Computed properties of Co6Ga5Ge (Cmmm)

The starting structure is a calculated one from the Alexandria database (agm006137746).

Method
GPAW relaxed the cell in PBEsol, with GPAW's PBE PAW data sets, plane waves to 650 eV, Gaussian smearing of 0.1 eV. That geometry also served for r2SCAN (VASP) and OFR2 (VASP).

Computing times, on virtual CPUs of a shared Intel Xeon server
Method | k-points | One run
PBEsol (GPAW) | 9×9×6 | 6.5 min on 8 CPUs
r2SCAN (VASP) | 9×9×6 | not given
OFR2 (VASP) | 9×9×6 | not given
One run is the wall time to compute the 12-atom cell from scratch, at fixed geometry with those k-points, plus any analysis of its bands, orbitals and charges, which differs between methods.

OFR2 is an orbital-free form of r2SCAN, made for metals, which takes the density's Laplacian in place of the kinetic energy density. The density of states is a broadened average over interpolated bands, and can be 20% or more from the value at the Fermi level itself. The spins were started parallel.

Structure
{"space_group": "Cmmm (No. 65)", "abc_angstrom": [4.038, 12.129, 5.717], "angles": [90, 90, 90], "sites": [["Co", "4k", 0, 0, 0.2583], ["Co", "8n", 0, 0.3367, 0.2515], ["Ga", "2b", 0, 0.5, 0], ["Ga", "4i", 0, 0.1668, 0], ["Ga", "4j", 0, 0.1703, 0.5], ["Ge", "2c", 0, 0.5, 0.5]]}

Properties
Property | PBEsol | r2SCAN | OFR2
Formation energy (eV/atom) | −0.293 | n/a | n/a
Spin moment per atom (μB) | 0.17 | 0.27 | 0.22
Volume per atom (Å³) | 11.66 | n/a | n/a
Density of states within 0.4 eV of E_F (states/eV per atom) | 0.58 | 0.45 | 0.49

It has no band gap in PBEsol, and the states at the Fermi level are mainly Co d.